Relaxed structures: Cd3GeS4

In Cd3GeS4, every Ge atom was replaced by Sn or Pb. Each began in the structure of Cd3GeS4, and the atoms and the lattice relaxed within its symmetry.

Cd3GeS4 (R3m), relaxed in r2SCAN (VASP):
{"group": "R3m", "cell": {"a": 7.718, "c": 9.563}, "sites": [["Cd", "9b", 0.0032, 0.5016, 0.5025], ["Ge", "3a", 0, 0, 0.4938], ["S", "3a", 0, 0, 0.0089], ["S", "9b", 0.0264, 0.5132, 0.0246]]}

Cd3SnS4 (Pm-3m), relaxed in PBEsol (GPAW):
{"group": "Pm-3m", "cell": {"a": 5.465}, "sites": [["Cd", "3c", 0, 0.5, 0.5], ["S", "1b", 0.5, 0.5, 0.5], ["S", "3d", 0, 0, 0.5], ["Sn", "1a", 0, 0, 0]]}

Cd3PbS4 (Pm-3m), unstable to distortion according to a learned potential, relaxed in PBEsol (GPAW):
{"group": "Pm-3m", "cell": {"a": 5.52}, "sites": [["Cd", "3c", 0, 0.5, 0.5], ["Pb", "1a", 0, 0, 0], ["S", "1b", 0.5, 0.5, 0.5], ["S", "3d", 0, 0, 0.5]]}

Cd3SnS4 (R-3m), held on the lattice of Cd3GeS4, relaxed in r2SCAN (VASP):
{"group": "R-3m", "cell": {"a": 7.719, "c": 9.562}, "sites": [["Cd", "9e", 0, 0.5, 0], ["S", "3b", 0, 0, 0.5], ["S", "9d", 0, 0.5, 0.5], ["Sn", "3a", 0, 0, 0]]}

Cd3SnS4 (R-3m), held on the lattice of Cd3GeS4, relaxed in PBEsol (GPAW):
{"group": "R-3m", "cell": {"a": 7.611, "c": 9.39}, "sites": [["Cd", "9e", 0, 0.5, 0], ["S", "3b", 0, 0, 0.5], ["S", "9d", 0, 0.5, 0.5], ["Sn", "3a", 0, 0, 0]]}
